Crystal record: Zr3TiSb2As2 (P-3m1)

This crystal was modelled from Zr3TiSb2As2 (P3m1) by rearranging the Ti and Zr atoms into a pattern of space group P3m1.

We optimised the atoms and lattice with plane-wave r2SCAN in VASP, keeping the symmetry. We then ran the hybrid HSE06 (VASP) on the result. For comparison we relaxed it with PBEsol (VASP) and the machine-learned potential PET-MAD-S 1.6.

Computing times, on virtual CPUs of a shared Intel Xeon server
Method | k-points | One run
r2SCAN (VASP) | 9×9×1 | not given
r2SCAN (GPAW) | 9×9×1 | 25 min on 8 CPUs
PBEsol (VASP) | 9×9×1 | not given
MS0 (VASP) | 9×9×1 | not given
TPSS (VASP) | 9×9×1 | not given
HSE06 (VASP) | 8×8×1 | not given
PET-MAD-S 1.6 | n/a | under 1 s on 1 CPU
One run is the wall time to compute the 16-atom cell from scratch, at fixed geometry with those k-points, plus any analysis of its bands, orbitals and charges, which differs between methods. HSE06 (VASP) takes its exact exchange from every second k-point along each axis.

HSE06 tends to make a metal's bands too wide and its moments too large, so a GGA is often nearer to measurement. The density of states is a broadened average over interpolated bands, and can be 20% or more from the value at the Fermi level itself. The k-mesh alone can make changes of about 3% in the density of states, so its trend here is hardly resolved.

The crystal is trigonal (P-3m1). Its primitive cell in extended XYZ format, in Å:
16
Lattice="3.8917 0 0 -1.9458 3.3703 0 0 0 26.3597" pbc="T T T"
Ti 0 2.247 10.573
Ti 0 0 13.14
Zr 0 2.247 23.583
Zr 0 0 0.13
Zr 0 0 3.978
Zr 0 0 16.816
Zr 0 2.247 6.897
Zr 0 2.247 19.735
As 1.946 1.123 5.438
As 1.946 1.123 18.275
As 1.946 1.123 11.857
As 1.946 1.123 25.036
Sb 0 0 8.83
Sb 0 0 21.657
Sb 0 2.247 2.056
Sb 0 2.247 14.883

At 0 K, PET-MAD-S 1.6 finds no imaginary vibration in a supercell of 64 atoms. In r2SCAN another ordering, of space group P3m1, lies 2 meV/atom lower.

Property | r2SCAN | HSE06 | PBEsol | PET-MAD-S 1.6
Formation energy (eV/atom) | −1.064 | n/a | −0.979 | −1.061
Volume per atom (Å³) | 21.61 | n/a | 20.94 | 21.65
Bulk modulus (GPa) | n/a | n/a | n/a | 104
Density of states within 0.4 eV of E_F (states/eV per atom) | 0.37 | 0.28 | 0.36 | n/a

It has no band gap in r2SCAN, and the states at the Fermi level are mainly Zr d and Ti d. It has none in HSE06 either.